Relaxed structures: MoRu

Films of MoRu with (11-20) faces were cut to different thicknesses. Each has the bulk's composition, and bare surfaces. The in-plane lattice was held at the bulk's, and all atoms relaxed.

The (11-20) surface of MoRu (P-6m2), 9.7 Å film, relaxed in PBE (Quantum ESPRESSO):
14
Lattice="4.4472 0 0 0 4.7998 0 0 0 21.303" pbc="T T F"
Ru 2.224 0.885 6.634
Mo 0 2.316 6.64
Mo 0 0.057 7.838
Ru 2.224 3.163 7.863
Mo 0 2.4 9.239
Ru 2.224 0.782 9.271
Ru 2.224 3.214 10.651
Mo 0 4.778 10.651
Ru 2.224 0.782 12.032
Mo 0 2.4 12.064
Ru 2.224 3.163 13.44
Mo 0 0.057 13.465
Ru 2.224 0.885 14.669
Mo 0 2.316 14.663
